Relaxed structures: RhCo

Films of RhCo with (110) faces were cut to different thicknesses. Each has the bulk's composition, and bare surfaces. The in-plane lattice was held at the bulk's, and all atoms relaxed.

RhCo (I41/amd), spin-polarized, relaxed in r2SCAN:
{"group": "I4_1/amd", "origin": 2, "cell": {"a": 3.657, "c": 7.629}, "sites": [["Co", "4b", 0, 0.25, 0.375], ["Rh", "4a", 0, 0.25, 0.875]]}

RhCo (I41/amd), spin-polarized, relaxed in r2SCAN+rVV10:
{"group": "I4_1/amd", "origin": 2, "cell": {"a": 3.647, "c": 7.599}, "sites": [["Co", "4b", 0, 0.25, 0.375], ["Rh", "4a", 0, 0.25, 0.875]]}

The (110) surface of RhCo (I41/amd), 5.1 Å film, spin-polarized, relaxed in r2SCAN:
8
Lattice="4.6081 -0.0581 0 -1.6516 4.3023 0 0 0 16.8388" pbc="T T F"
Rh -0.826 2.151 6.605
Co 2.304 -0.029 6.689
Co 0 0 7.71
Rh 1.478 2.122 7.681
Co -0.826 2.151 9.129
Rh 2.304 -0.029 9.158
Rh 0 0 10.233
Co 1.478 2.122 10.15

The (110) surface of RhCo (I41/amd), 5.1 Å film, spin-polarized, relaxed in PBEsol:
8
Lattice="4.4774 0 0 -1.5518 4.1999 0 0 0 16.8388" pbc="T T F"
Co 2.239 0 6.643
Rh -0.776 2.1 6.583
Co 0 0 7.716
Rh 1.463 2.1 7.7
Rh 2.239 0 9.139
Co -0.776 2.1 9.123
Co 1.463 2.1 10.196
Rh 0 0 10.255

The (110) surface of RhCo (I41/amd), 5.1 Å film, spin-polarized, relaxed in r2SCAN+rVV10:
8
Lattice="4.5915 -0.0558 0 -1.6437 4.2876 0 0 0 16.8388" pbc="T T F"
Rh -0.822 2.144 6.605
Co 2.296 -0.028 6.684
Co 0 0 7.712
Rh 1.474 2.116 7.687
Co -0.822 2.144 9.127
Rh 2.296 -0.028 9.152
Rh 0 0 10.234
Co 1.474 2.116 10.155

The (110) surface of RhCo (I41/amd), 6.4 Å film, spin-polarized, relaxed in r2SCAN:
10
Lattice="4.6081 -0.0581 0 -1.6516 4.3023 0 0 0 18.1185" pbc="T T F"
Co 2.304 -0.029 6.633
Rh -0.826 2.151 6.598
Co 0 0 7.736
Rh 1.478 2.122 7.723
Rh 2.304 -0.029 9.059
Co -0.826 2.151 9.059
Rh 0 0 10.396
Co 1.478 2.122 10.383
Co 2.304 -0.029 11.485
Rh -0.826 2.151 11.521

The (110) surface of RhCo (I41/amd), 6.4 Å film, spin-polarized, relaxed in PBEsol:
10
Lattice="4.4774 0 0 -1.5518 4.1999 0 0 0 18.1185" pbc="T T F"
Co 2.239 0 6.606
Rh -0.776 2.1 6.585
Co 0 0 7.72
Rh 1.463 2.1 7.723
Rh 2.239 0 9.059
Co -0.776 2.1 9.059
Rh 0 0 10.396
Co 1.463 2.1 10.398
Co 2.239 0 11.512
Rh -0.776 2.1 11.533

The (110) surface of RhCo (I41/amd), 6.4 Å film, spin-polarized, relaxed in r2SCAN+rVV10:
10
Lattice="4.5915 -0.0558 0 -1.6437 4.2876 0 0 0 18.1185" pbc="T T F"
Co 2.296 -0.028 6.632
Rh -0.822 2.144 6.595
Co 0 0 7.739
Rh 1.474 2.116 7.726
Rh 2.296 -0.028 9.059
Co -0.822 2.144 9.059
Rh 0 0 10.392
Co 1.474 2.116 10.38
Co 2.296 -0.028 11.487
Rh -0.822 2.144 11.523

The (110) surface of RhCo (I41/amd), 7.7 Å film, spin-polarized, relaxed in r2SCAN:
12
Lattice="4.6081 -0.0581 0 -1.6516 4.3023 0 0 0 19.3981" pbc="T T F"
Co 2.304 -0.029 6.642
Rh -0.826 2.151 6.595
Co 0 0 7.695
Rh 1.478 2.122 7.701
Rh 2.304 -0.029 9.08
Co -0.826 2.151 9.079
Rh 0 0 10.318
Co 1.478 2.122 10.319
Co 2.304 -0.029 11.703
Rh -0.826 2.151 11.697
Co 0 0 12.757
Rh 1.478 2.122 12.803

The (110) surface of RhCo (I41/amd), 7.7 Å film, spin-polarized, relaxed in PBEsol:
12
Lattice="4.4774 0 0 -1.5518 4.1999 0 0 0 19.3981" pbc="T T F"
Co 2.239 0 6.615
Rh -0.776 2.1 6.585
Co 0 0 7.685
Rh 1.463 2.1 7.721
Rh 2.239 0 9.079
Co -0.776 2.1 9.07
Rh 0 0 10.32
Co 1.463 2.1 10.328
Co 2.239 0 11.713
Rh -0.776 2.1 11.677
Co 0 0 12.783
Rh 1.463 2.1 12.813

The (110) surface of RhCo (I41/amd), 7.7 Å film, spin-polarized, relaxed in r2SCAN+rVV10:
12
Lattice="4.5915 -0.0558 0 -1.6437 4.2876 0 0 0 19.3981" pbc="T T F"
Co 2.296 -0.028 6.642
Rh -0.822 2.144 6.596
Co 0 0 7.701
Rh 1.474 2.116 7.71
Rh 2.296 -0.028 9.08
Co -0.822 2.144 9.079
Rh 0 0 10.318
Co 1.474 2.116 10.319
Co 2.296 -0.028 11.697
Rh -0.822 2.144 11.688
Co 0 0 12.756
Rh 1.474 2.116 12.802

The (110) surface of RhCo (I41/amd), 9.0 Å film, spin-polarized, relaxed in r2SCAN:
14
Lattice="4.6081 -0.0581 0 -1.6516 4.3023 0 0 0 20.6777" pbc="T T F"
Co 2.304 -0.029 6.642
Rh -0.826 2.151 6.567
Co 0 0 7.7
Rh 1.478 2.122 7.705
Co -0.826 2.151 9.014
Rh 2.304 -0.029 9.084
Rh 0 0 10.339
Co 1.478 2.122 10.339
Rh -0.826 2.151 11.593
Co 2.304 -0.029 11.663
Co 0 0 12.978
Rh 1.478 2.122 12.973
Co -0.826 2.151 14.035
Rh 2.304 -0.029 14.111

The (110) surface of RhCo (I41/amd), 9.0 Å film, spin-polarized, relaxed in PBEsol:
14
Lattice="4.4774 0 0 -1.5518 4.1999 0 0 0 20.6777" pbc="T T F"
Co 2.239 0 6.615
Rh -0.776 2.1 6.569
Co 0 0 7.701
Rh 1.463 2.1 7.73
Co -0.776 2.1 9.035
Rh 2.239 0 9.082
Rh 0 0 10.339
Co 1.463 2.1 10.339
Co 2.239 0 11.642
Rh -0.776 2.1 11.596
Rh 1.463 2.1 12.947
Co 0 0 12.977
Rh 2.239 0 14.109
Co -0.776 2.1 14.062

The (110) surface of RhCo (I41/amd), 9.0 Å film, spin-polarized, relaxed in r2SCAN+rVV10:
14
Lattice="4.5915 -0.0558 0 -1.6437 4.2876 0 0 0 20.6777" pbc="T T F"
Co 2.296 -0.028 6.644
Rh -0.822 2.144 6.57
Co 0 0 7.706
Rh 1.474 2.116 7.713
Co -0.822 2.144 9.018
Rh 2.296 -0.028 9.086
Rh 0 0 10.339
Co 1.474 2.116 10.339
Rh -0.822 2.144 11.592
Co 2.296 -0.028 11.659
Co 0 0 12.972
Rh 1.474 2.116 12.965
Co -0.822 2.144 14.034
Rh 2.296 -0.028 14.108
